Relaxed structures: Sc5Co2As

One point defect at a time was put into Sc5Co2As: Sc vacancy (9-fold site); Co vacancy; As-on-Co antisite. The perfect cell has 32 atoms. Its lattice was held, and the atoms relaxed.

Sc5Co2As (Fmmm), relaxed in r2SCAN:
{"group": "Fmmm", "cell": {"a": 9.402, "b": 9.402, "c": 13.453}, "sites": [["As", "8f", 0.25, 0.25, 0.25], ["Co", "8g", 0.1225, 0, 0.5], ["Co", "8h", 0, 0.1236, 0], ["Sc", "8e", 0.25, 0.25, 0], ["Sc", "16m", 0, 0.1703, 0.3594], ["Sc", "16n", 0.1693, 0, 0.1403]]}

Sc5Co2As (Fmmm), relaxed in r2SCAN+rVV10:
{"group": "Fmmm", "cell": {"a": 9.375, "b": 9.375, "c": 13.398}, "sites": [["As", "8f", 0.25, 0.25, 0.25], ["Co", "8g", 0.1229, 0, 0], ["Co", "8h", 0, 0.1242, 0.5], ["Sc", "8e", 0.25, 0.25, 0], ["Sc", "16m", 0, 0.1698, 0.1409], ["Sc", "16n", 0.1689, 0, 0.3594]]}

A neutral Sc vacancy (9-fold site) in Sc5Co2As (Fmmm), 32-atom cell, relaxed in r2SCAN:
31
Lattice="3.3243 3.3243 -6.7266 3.3243 3.3243 6.7266 6.6482 -6.6482 0" pbc="T T T"
Sc 4.436 1.112 -5.064
Sc 8.974 -0.998 -4.851
As 6.658 0.026 -3.511
As 3.35 3.334 -3.511
Sc 7.756 -2.217 -2.021
Sc 5.452 2.128 -1.857
Sc 11.084 -1.374 -1.784
Sc 4.61 -1.098 -1.814
Sc 8.598 1.111 -1.784
Sc 2.226 1.286 -1.814
Co 7.3 -4.216 -0.263
Co 5.756 -2.672 -0.263
Co 9.452 -0.52 -0.136
Co 2.756 -0.568 0.04
Co 11.037 1.064 0.03
Co 7.335 2.292 0.047
Co 5.616 4.01 0.047
Co 4.347 1.023 0.104
Sc 9.505 -3.076 0.442
Sc 6.896 -0.467 0.442
Sc 4.383 -1.117 1.869
Sc 11.176 -1.05 1.855
Sc 2.207 1.058 1.869
Sc 8.922 1.204 1.855
Sc 5.501 2.177 1.971
As 6.527 0.052 3.46
As 3.376 3.203 3.46
Sc 8.758 -1.214 4.471
Sc 4.33 1.006 5.014
Sc 9.977 -3.281 6.625
Sc 6.692 0.004 6.625

A neutral Sc vacancy (9-fold site) in Sc5Co2As (Fmmm), 32-atom cell, relaxed in PBEsol:
31
Lattice="3.3288 3.3288 -6.475 3.3288 3.3288 6.475 6.6592 -6.6592 0" pbc="T T T"
Sc 4.435 1.105 -4.85
Sc 9.099 -0.89 -4.643
As 10.026 -3.291 -3.404
As 6.698 0.037 -3.404
Sc 7.757 -2.232 -1.997
Sc 5.477 2.147 -1.805
Sc 11.085 -1.331 -1.709
Sc 4.598 -1.032 -1.745
Sc 8.658 1.096 -1.709
Sc 2.298 1.268 -1.745
Co 7.325 -4.233 -0.295
Co 5.756 -2.664 -0.295
Co 9.445 -0.543 -0.069
Co 2.654 -0.675 0.001
Co 11.097 1.108 0.013
Co 4.352 1.022 0.072
Co 7.326 2.272 0.073
Co 5.602 3.996 0.073
Sc 9.48 -3.067 0.471
Sc 6.922 -0.509 0.471
Sc 4.372 -1.085 1.763
Sc 11.183 -1.057 1.813
Sc 2.244 1.042 1.763
Sc 8.932 1.194 1.813
Sc 5.501 2.172 1.93
As 6.508 0.037 3.352
As 3.367 3.178 3.352
Sc 8.737 -1.252 4.23
Sc 4.341 1.011 4.85
Sc 9.971 -3.272 6.377
Sc 6.717 -0.018 6.377

A neutral Sc vacancy (9-fold site) in Sc5Co2As (Fmmm), 32-atom cell, relaxed in r2SCAN+rVV10:
31
Lattice="3.3146 3.3146 -6.6992 3.3146 3.3146 6.6992 6.6293 -6.6293 0" pbc="T T T"
Sc 4.418 1.104 -5.035
Sc 8.973 -0.971 -4.82
As 6.639 0.025 -3.502
As 3.339 3.324 -3.502
Sc 7.729 -2.215 -2.021
Sc 5.439 2.124 -1.859
Sc 11.049 -1.362 -1.783
Sc 4.588 -1.092 -1.816
Sc 8.582 1.105 -1.783
Sc 2.223 1.274 -1.816
Co 7.279 -4.208 -0.264
Co 5.736 -2.665 -0.264
Co 9.431 -0.512 -0.125
Co 2.748 -0.567 0.034
Co 11.019 1.075 0.029
Co 7.31 2.275 0.049
Co 5.59 3.996 0.049
Co 4.342 1.027 0.102
Sc 9.475 -3.07 0.442
Sc 6.874 -0.469 0.442
Sc 4.369 -1.109 1.865
Sc 11.136 -1.051 1.856
Sc 2.205 1.054 1.865
Sc 8.893 1.192 1.856
Sc 5.489 2.175 1.972
As 6.505 0.05 3.447
As 3.365 3.19 3.447
Sc 8.727 -1.217 4.441
Sc 4.316 1.002 4.994
Sc 9.945 -3.274 6.605
Sc 6.67 0.001 6.605

A neutral Co vacancy in Sc5Co2As (Fmmm), 32-atom cell, relaxed in r2SCAN:
{"group": "Amm2", "cell": {"a": 9.402, "b": 13.453, "c": 9.402}, "sites": [["As", "8f", 0.2549, 0.2498, 0.0041], ["Co", "2a", 0, 0, 0.1149], ["Co", "2a", 0, 0, 0.3949], ["Co", "2b", 0.5, 0, 0.754], ["Co", "4c", 0.1361, 0, 0.7536], ["Co", "4c", 0.3731, 0, 0.2541], ["Sc", "4c", 0.2535, 0, 0.5181], ["Sc", "4c", 0.2535, 0, 0.99], ["Sc", "4d", 0, 0.1405, 0.9192], ["Sc", "4d", 0, 0.1412, 0.5889], ["Sc", "4e", 0.5, 0.1394, 0.4179], ["Sc", "4e", 0.5, 0.1394, 0.0902], ["Sc", "8f", 0.167, 0.1321, 0.2542], ["Sc", "8f", 0.3285, 0.1515, 0.754]]}

A neutral Co vacancy in Sc5Co2As (Fmmm), 32-atom cell, relaxed in PBEsol:
{"group": "Amm2", "cell": {"a": 9.418, "b": 12.95, "c": 9.415}, "sites": [["As", "8f", 0.2565, 0.2499, 0.5041], ["Co", "2a", 0, 0, 0.1147], ["Co", "2a", 0, 0, 0.3925], ["Co", "2b", 0.5, 0, 0.7543], ["Co", "4c", 0.1318, 0, 0.7545], ["Co", "4c", 0.3676, 0, 0.2542], ["Sc", "4c", 0.2471, 0, 0.514], ["Sc", "4c", 0.2472, 0, 0.9941], ["Sc", "4d", 0, 0.1435, 0.5915], ["Sc", "4d", 0, 0.144, 0.9169], ["Sc", "4e", 0.5, 0.1361, 0.418], ["Sc", "4e", 0.5, 0.1361, 0.0904], ["Sc", "8f", 0.1651, 0.136, 0.254], ["Sc", "8f", 0.3305, 0.1483, 0.7541]]}

A neutral Co vacancy in Sc5Co2As (Fmmm), 32-atom cell, relaxed in r2SCAN+rVV10:
{"group": "Amm2", "cell": {"a": 9.375, "b": 13.398, "c": 9.375}, "sites": [["As", "8f", 0.2548, 0.2499, 0.0041], ["Co", "2a", 0, 0, 0.1146], ["Co", "2a", 0, 0, 0.3944], ["Co", "2b", 0.5, 0, 0.7541], ["Co", "4c", 0.1358, 0, 0.7539], ["Co", "4c", 0.3728, 0, 0.2541], ["Sc", "4c", 0.2535, 0, 0.5181], ["Sc", "4c", 0.2538, 0, 0.9901], ["Sc", "4d", 0, 0.1411, 0.919], ["Sc", "4d", 0, 0.1415, 0.5892], ["Sc", "4e", 0.5, 0.1394, 0.4181], ["Sc", "4e", 0.5, 0.1396, 0.0901], ["Sc", "8f", 0.1667, 0.1326, 0.2541], ["Sc", "8f", 0.3287, 0.1516, 0.7541]]}

A neutral As-on-Co antisite in Sc5Co2As (Fmmm), 32-atom cell, relaxed in r2SCAN:
{"group": "Amm2", "cell": {"a": 9.402, "b": 13.453, "c": 9.402}, "sites": [["As", "2b", 0.5, 0, 0.6263], ["As", "8f", 0.2526, 0.2344, 0.5011], ["Co", "2a", 0, 0, 0.0922], ["Co", "2a", 0, 0, 0.3462], ["Co", "2b", 0.5, 0, 0.8921], ["Co", "4c", 0.1214, 0, 0.7771], ["Co", "4c", 0.375, 0, 0.2407], ["Sc", "4c", 0.2367, 0, 0.4853], ["Sc", "4c", 0.2499, 0, 0.0063], ["Sc", "4d", 0, 0.1309, 0.5961], ["Sc", "4d", 0, 0.1547, 0.9255], ["Sc", "4e", 0.5, 0.1362, 0.4048], ["Sc", "4e", 0.5, 0.1489, 0.0787], ["Sc", "8f", 0.1661, 0.1438, 0.2437], ["Sc", "8f", 0.325, 0.1374, 0.7586]]}

A neutral As-on-Co antisite in Sc5Co2As (Fmmm), 32-atom cell, relaxed in PBEsol:
{"group": "Amm2", "cell": {"a": 9.418, "b": 12.95, "c": 9.415}, "sites": [["As", "2b", 0.5, 0, 0.6227], ["As", "8f", 0.2535, 0.2369, 0.5011], ["Co", "2a", 0, 0, 0.0897], ["Co", "2a", 0, 0, 0.3554], ["Co", "2b", 0.5, 0, 0.8844], ["Co", "4c", 0.1237, 0, 0.7756], ["Co", "4c", 0.3716, 0, 0.2453], ["Sc", "4c", 0.2395, 0, 0.4883], ["Sc", "4c", 0.2485, 0, 0.0044], ["Sc", "4d", 0, 0.1309, 0.5979], ["Sc", "4d", 0, 0.1567, 0.9229], ["Sc", "4e", 0.5, 0.1396, 0.4043], ["Sc", "4e", 0.5, 0.144, 0.0808], ["Sc", "8f", 0.1635, 0.1423, 0.2437], ["Sc", "8f", 0.327, 0.1391, 0.7573]]}

A neutral As-on-Co antisite in Sc5Co2As (Fmmm), 32-atom cell, relaxed in r2SCAN+rVV10:
{"group": "Amm2", "cell": {"a": 9.375, "b": 13.398, "c": 9.375}, "sites": [["As", "2b", 0.5, 0, 0.6263], ["As", "8f", 0.2525, 0.2345, 0.5011], ["Co", "2a", 0, 0, 0.0915], ["Co", "2a", 0, 0, 0.3464], ["Co", "2b", 0.5, 0, 0.8921], ["Co", "4c", 0.1216, 0, 0.7769], ["Co", "4c", 0.3748, 0, 0.2408], ["Sc", "4c", 0.2368, 0, 0.4857], ["Sc", "4c", 0.25, 0, 0.0061], ["Sc", "4d", 0, 0.1312, 0.5962], ["Sc", "4d", 0, 0.1551, 0.9251], ["Sc", "4e", 0.5, 0.1366, 0.405], ["Sc", "4e", 0.5, 0.1492, 0.0792], ["Sc", "8f", 0.1659, 0.1439, 0.2436], ["Sc", "8f", 0.3255, 0.1379, 0.7587]]}
